Computed properties of LaZrC (Pmmn)

This crystal was modelled from LaScC (Pmmn) by replacing Sc by Zr.

Our DFT code relaxed the cell in r2SCAN, with our DFT code's soft PAW datasets, plane waves to 500 eV, Gaussian smearing of 0.1 eV. A copy was also relaxed with PBEsol (our DFT code).

Computing times, on virtual CPUs of a shared AMD EPYC server
Method | k-points | One run
r2SCAN (our DFT code) | 10×8×4 | 57 s on 1 CPU
PBEsol (our DFT code) | 10×8×4 | 45 s on 1 CPU
HSE06 (our DFT code) | 8×7×3 | 73 s on 2 CPUs
HSE12s (our DFT code) | 8×7×3 | 64 s on 2 CPUs
One run is the wall time to compute the 6-atom cell from scratch, at fixed geometry with those k-points, plus any analysis of its bands, orbitals and charges, which differs between methods.

In a related crystal, the Drude plasma energy (mean over directions) still moved with a finer grid through the Fermi surface. The formation energy's elemental references include diamond-cubic C. The plasma energy is the unscreened one, from the bands' slopes on the Fermi surface, which was sampled on a fine grid of its own, and not on the k-mesh. It is not the plasmon's energy, which is shifted by transitions between bands. Among metals that have been measured, Drude fits to optical data mostly come within 10% of such values for simple and noble metals. They are up to about 40% lower for transition metals and their compounds, and lower still for strongly correlated ones. The mean over directions is a root mean square. The resistivity is only the part that phonons cause in a perfect, ordered crystal, by the Boltzmann equation with harmonic phonons and no thermal expansion. In tests, half of 74 compounds measured 1.1 to 2 times r2SCAN's value, or 1.2 to 2.1 times PBEsol's, in part from their defects. A quarter measured more, carbides often several times as much, and a few about a third less than was computed. The mean over directions is the inverse of the mean conductivity, and is near a polycrystal's value.

The crystal is orthorhombic (Pmmn). Its primitive cell in extended XYZ format, in Å:
6
Lattice="3.5321 0 0 0 4.6812 0 0 0 8.1911" pbc="T T T"
C 0 2.341 4.914
C 1.766 0 3.277
Zr 0 0 4.755
Zr 1.766 2.341 3.436
La 0 0 1.402
La 1.766 2.341 6.789

At 0 K, r2SCAN finds no imaginary vibration in a supercell of 144 atoms.

Property | Method and value
Formation energy (eV/atom) | r2SCAN gives −0.534, PBEsol gives −0.432
Volume per atom (Å³) | r2SCAN gives 22.57, PBEsol gives 21.43
Resistivity from phonons at 300 K (mean over directions), in μΩ cm | r2SCAN gives 59.5, PBEsol gives 45.3
Drude plasma energy (mean over directions), in eV | r2SCAN gives 3.00, PBEsol gives 3.12

It has no band gap in r2SCAN, and the states at the Fermi level are mainly La d and Zr d. It has none in HSE06 or HSE12s either. SCAN in the program GPAW has no result, as it didn't converge within the allowed steps.